Computed properties of ScKSnS4 (Imma)

ScKSnS4 was built from ScAgSnS4 (Imma) by replacing Ag by K.

How was it computed?
Structure relaxed by HSE06 in our DFT code. Relaxed separately: r2SCAN (our DFT code) and the machine-learned potential PET-OMat-S.

Computing times, on virtual CPUs of a shared AMD EPYC server
Method | k-points | One run
HSE06 (our DFT code) | 5×5×5 | 50 s on 8 CPUs
r2SCAN (our DFT code) | 5×5×5 | 99 s on 1 CPU
r2SCAN+D3(BJ)-ATM (our DFT code) | 5×5×5 | 69 s on 1 CPU
TM (VASP) | 5×5×5 | not given
HISS (our DFT code) | 2×2×2 | 67 s on 1 CPU
PET-OMat-S | n/a | under 1 s on 1 CPU
One run is the wall time to compute the 14-atom cell from scratch, at fixed geometry with those k-points, plus any analysis of its bands, orbitals and charges, which differs between methods. Semilocal runs correct the energies, forces and stresses of HISS (our DFT code) for a coarse k-mesh, and a single run's time leaves them out.

The formation energy's elemental references include the S8 molecule.

Where are the atoms?
The crystal is orthorhombic (Imma). Its primitive cell in POSCAR format:
ScKSnS4
1.0
-4.0185 3.9388 5.7083
4.0185 -3.9388 5.7083
4.0185 3.9388 -5.7083
S Sc K Sn
8 2 2 2
Direct
0.7596 0.2236 0.536
0.2404 0.7764 0.464
0.1876 0.2236 0.964
0.8124 0.7764 0.036
0.7668 0.2278 0.961
0.2332 0.7722 0.039
0.7668 0.8057 0.539
0.2332 0.1943 0.461
0 0.5 0
0 0 0.5
0.3775 0.6275 0.75
0.6225 0.3725 0.25
0.5 0 0.5
0 0 0

What is known of its stability?
At 0 K, PBEsol in our DFT code finds no imaginary vibration at the zone centre, though PET-OMat-S finds almost no stiffness against one strain.

What does the calculation predict?
Property | Method and value
Band gap (eV) | HSE06 gives 1.17, r2SCAN gives 0.58
Formation energy (eV/atom) | HSE06 gives −1.156, r2SCAN gives −1.227, PET-OMat-S gives −1.029
Volume per atom (Å³) | HSE06 gives 25.81, r2SCAN gives 25.94, PET-OMat-S gives 26.54
Harmonic-mean electron mass (m_e) | r2SCAN gives 0.286

The hybrid HISS in our DFT code disagrees on the band gap, giving 1.70 eV. PBEsol in our DFT code disagrees on the band gap, giving 0.14 eV.